Relaxed structures: SrPd2Si2

The outermost plane of Pd on both faces of a (100) film of SrPd2Si2 was replaced by Cu, Zn or Pt. The film has 20 atoms in its cell. They relaxed, at the in-plane lattice that an earlier step gave it.

A (100) film of SrPd2Si2, about 8 Å thick, relaxed in PBEsol:
20
Lattice="9.9572 0 0 0 4.2606 0 0 0 19.3948" pbc="T T F"
Sr 4.979 2.13 6.404
Si 1.307 2.13 6.459
Si 8.65 2.13 6.459
Pd 2.362 0 6.745
Pd 7.595 0 6.745
Sr 0 0 8.579
Pd 2.531 2.13 8.644
Pd 7.426 2.13 8.644
Si 3.767 0 8.664
Si 6.19 0 8.664
Si 1.211 2.13 10.73
Si 8.746 2.13 10.73
Pd 2.448 0 10.751
Pd 7.51 0 10.751
Sr 4.979 2.13 10.816
Pd 2.617 2.13 12.65
Pd 7.34 2.13 12.65
Si 3.671 0 12.935
Si 6.286 0 12.935
Sr 0 0 12.991

A (100) film of SrPd2Si2, about 8 Å thick, with Cu for the outermost Pd, relaxed in PBEsol:
20
Lattice="9.9572 0 0 0 4.2606 0 0 0 19.5826" pbc="T T F"
Sr 4.979 2.13 6.54
Si 1.213 2.13 6.608
Si 8.744 2.13 6.608
Cu 2.303 0 6.892
Cu 7.654 0 6.892
Si 3.759 0 8.712
Si 6.199 0 8.712
Pd 2.492 2.13 8.732
Pd 7.465 2.13 8.732
Sr 0 0 8.763
Sr 4.979 2.13 10.82
Pd 2.486 0 10.85
Pd 7.471 0 10.85
Si 1.22 2.13 10.871
Si 8.737 2.13 10.871
Cu 2.676 2.13 12.691
Cu 7.282 2.13 12.691
Sr 0 0 13.043
Si 3.766 0 12.974
Si 6.192 0 12.974

A (100) film of SrPd2Si2, about 8 Å thick, with Zn for the outermost Pd, relaxed in PBEsol:
20
Lattice="9.9572 0 0 0 4.2606 0 0 0 19.5826" pbc="T T F"
Sr 4.979 2.13 6.538
Zn 2.341 0 6.633
Zn 7.616 0 6.633
Si 1.179 2.13 6.59
Si 8.778 2.13 6.59
Si 3.748 0 8.678
Si 6.209 0 8.678
Sr 0 0 8.79
Pd 2.493 2.13 8.777
Pd 7.464 2.13 8.777
Pd 2.486 0 10.806
Pd 7.472 0 10.806
Sr 4.979 2.13 10.793
Si 1.231 2.13 10.905
Si 8.727 2.13 10.905
Zn 2.637 2.13 12.95
Zn 7.32 2.13 12.95
Sr 0 0 13.045
Si 3.8 0 12.992
Si 6.157 0 12.992

A (100) film of SrPd2Si2, about 8 Å thick, with Pt for the outermost Pd, relaxed in PBEsol:
20
Lattice="9.9572 0 0 0 4.2606 0 0 0 19.5826" pbc="T T F"
Sr 4.979 2.13 6.371
Si 1.51 2.13 6.473
Si 8.448 2.13 6.473
Pt 2.467 0 6.818
Pt 7.49 0 6.818
Sr 0 0 8.549
Si 3.778 0 8.782
Si 6.179 0 8.782
Pd 2.557 2.13 8.77
Pd 7.4 2.13 8.77
Pd 2.422 0 10.812
Pd 7.536 0 10.812
Si 1.201 2.13 10.801
Si 8.756 2.13 10.801
Sr 4.979 2.13 11.034
Pt 2.511 2.13 12.765
Pt 7.446 2.13 12.765
Si 3.469 0 13.11
Si 6.488 0 13.11
Sr 0 0 13.212
